Relaxed structures: BeZn3S3Se

In BeZn3S3Se, every Zn atom was replaced by Mg, Cd, Hg or Pb. Each began in the structure of BeZn3S3Se, and the atoms and the lattice relaxed within its symmetry.

BeCd3S3Se (R3m), held on the lattice of BeZn3S3Se, relaxed in PBEsol (VASP):
{"group": "R3m", "cell": {"a": 3.751, "c": 36.919}, "sites": [["Be", "3a", 0, 0, 0.7524], ["Cd", "3a", 0, 0, 0.0082], ["Cd", "3a", 0, 0, 0.2455], ["Cd", "3a", 0, 0, 0.491], ["S", "3a", 0, 0, 0.183], ["S", "3a", 0, 0, 0.4274], ["S", "3a", 0, 0, 0.6995], ["Se", "3a", 0, 0, 0.9429]]}
